Crystal record: RhNiAgIr3 (Amm2)

RhNiAgIr3 was derived from RhNiAgAl3 (Amm2; itself made from NiAl by substitution) by replacing Al by Ir.

The geometry is from r2SCAN (VASP, 450 eV cutoff) under symmetry constraints. Single-point runs followed with RPA@r2SCAN (VASP). Values from PBEsol (VASP) and the machine-learned potential MACE-MPA-0 follow a separate relaxation.

Computing times, on virtual CPUs of a shared Intel Xeon server
Method | k-points | One run
r2SCAN (VASP) | 12×9×9 | not given
r2SCAN (GPAW) | 12×9×9 | 5.9 min on 8 CPUs
PBEsol (VASP) | 12×9×9 | not given
SCAN (VASP) | 12×9×9 | not given
RPA@r2SCAN (VASP) | n/a | not given
MACE-MPA-0 | n/a | under 1 s on 1 CPU
One run is the wall time to compute the 6-atom cell from scratch, at fixed geometry with those k-points, plus any analysis of its bands, orbitals and charges, which differs between methods. The RPA's time for a cell covers about twenty starts of its program, on the primitive cell and several k-meshes, which count as one run.

A machine-learned potential finds that this structure, once disturbed, distorts and gains at least 107 meV per atom. The properties listed below are for a state with no moment on Ni. The RPA's numerical error is about 5 meV per atom in a crystal with a clear gap and 15 in one without, or at times three times that, so it doesn't resolve smaller differences. Its formation energies count from magnetic elements whose own energies can be 0.1 to 0.2 eV per atom off. The density of states is a broadened average over interpolated bands, and can be 20% or more from the value at the Fermi level itself.

The crystal is orthorhombic (Amm2). Its primitive cell in fractional coordinates:
a, b, c = 2.727, 7.343, 7.343 Å; α, β, γ = 35.55°, 90°, 90°
Ir 0 0.9869 0.9869
Ir 0 0.3204 0.3204
Ir 0 0.6918 0.6918
Ni 0.5 0.8397 0.8397
Rh 0.5 0.1532 0.1532
Ag 0.5 0.508 0.508

Property | Method and value
Formation energy (eV/atom) | r2SCAN gives 0.384, PBEsol gives 0.383, RPA@r2SCAN gives 0.375, MACE-MPA-0 gives 0.368
Volume per atom (Å³) | r2SCAN gives 14.25, PBEsol gives 13.96, MACE-MPA-0 gives 14.67
Density of states at E_F (states/eV per atom) | r2SCAN gives 1.30, PBEsol gives 1.37

It has no band gap in r2SCAN.

At 0 K, MACE-MPA-0 finds it unstable, with imaginary vibration at the zone centre (down to 60i cm⁻¹). In r2SCAN it is unstable against its elements.